Computed properties of Ta2Re2S7Te (P3m1)

This crystal was built from Ta2W2S7Te (P3m1; itself made from WS2 by substitution) by replacing W by Re.

The geometry is from r2SCAN+D3(BJ) (VASP, 450 eV cutoff) under symmetry constraints.

Computing times, on virtual CPUs of a shared AMD EPYC server
Method | k-points | One run
r2SCAN+D3(BJ) (VASP) | 11×11×1 | not given
r2SCAN+D3(BJ) (GPAW) | 11×11×1 | 5.7 min on 8 CPUs
One run is the wall time to compute the 12-atom cell from scratch, at fixed geometry with those k-points, plus any analysis of its bands, orbitals and charges, which differs between methods.

A machine-learned potential finds that this structure, once disturbed, distorts and gains at least 15 meV per atom. The formation energy's elemental references include the S8 molecule. The density of states is a broadened average over interpolated bands, and can be 20% or more from the value at the Fermi level itself.

The crystal is trigonal (P3m1). Its primitive cell in extended XYZ format, in Å:
12
Lattice="3.3002 0 0 -1.6501 2.858 0 0 0 24.6848" pbc="T T T"
S 1.65 0.953 7.758
S 1.65 0.953 10.872
S 0 0 4.761
S 1.65 0.953 19.972
S 0 0 13.916
S 1.65 0.953 22.866
S 0 0 17.029
Te 0 0 1.375
Ta 0 0 9.32
Ta 1.65 0.953 15.465
Re 1.65 0.953 3.355
Re 0 0 21.42

Method | Formation energy (eV/atom) | Volume per atom (Å³) | Density of states within 0.4 eV of E_F (states/eV per atom)
r2SCAN+D3(BJ) | −0.756 | 19.40 | 0.63

It has no band gap in r2SCAN+D3(BJ), and the states at the Fermi level are mainly Re d and Ta d.